Relaxed structures: PbF2

In PbF2, every F atom was replaced by Cl or Br. Each began in the structure of PbF2, and the atoms and the lattice relaxed within its symmetry.

PbF2 (Fm-3m), relaxed in RPBE (SIESTA):
{"group": "Fm-3m", "cell": {"a": 6.087}, "sites": [["F", "8c", 0.25, 0.25, 0.25], ["Pb", "4a", 0, 0, 0]]}

PbCl2 (Fm-3m), relaxed in PBE (Quantum ESPRESSO):
{"group": "Fm-3m", "cell": {"a": 7.059}, "sites": [["Cl", "8c", 0.25, 0.25, 0.25], ["Pb", "4a", 0, 0, 0]]}

PbCl2 (Fm-3m), relaxed in RPBE (SIESTA):
{"group": "Fm-3m", "cell": {"a": 7.197}, "sites": [["Cl", "8c", 0.25, 0.25, 0.25], ["Pb", "4a", 0, 0, 0]]}

PbBr2 (Fm-3m), relaxed in PBEsol (VASP):
{"group": "Fm-3m", "cell": {"a": 7.272}, "sites": [["Br", "8c", 0.25, 0.25, 0.25], ["Pb", "4a", 0, 0, 0]]}

PbBr2 (Fm-3m), relaxed in PBE (Quantum ESPRESSO):
{"group": "Fm-3m", "cell": {"a": 7.422}, "sites": [["Br", "8c", 0.25, 0.25, 0.25], ["Pb", "4a", 0, 0, 0]]}

PbBr2 (Fm-3m), relaxed in RPBE (SIESTA):
{"group": "Fm-3m", "cell": {"a": 7.564}, "sites": [["Br", "8c", 0.25, 0.25, 0.25], ["Pb", "4a", 0, 0, 0]]}
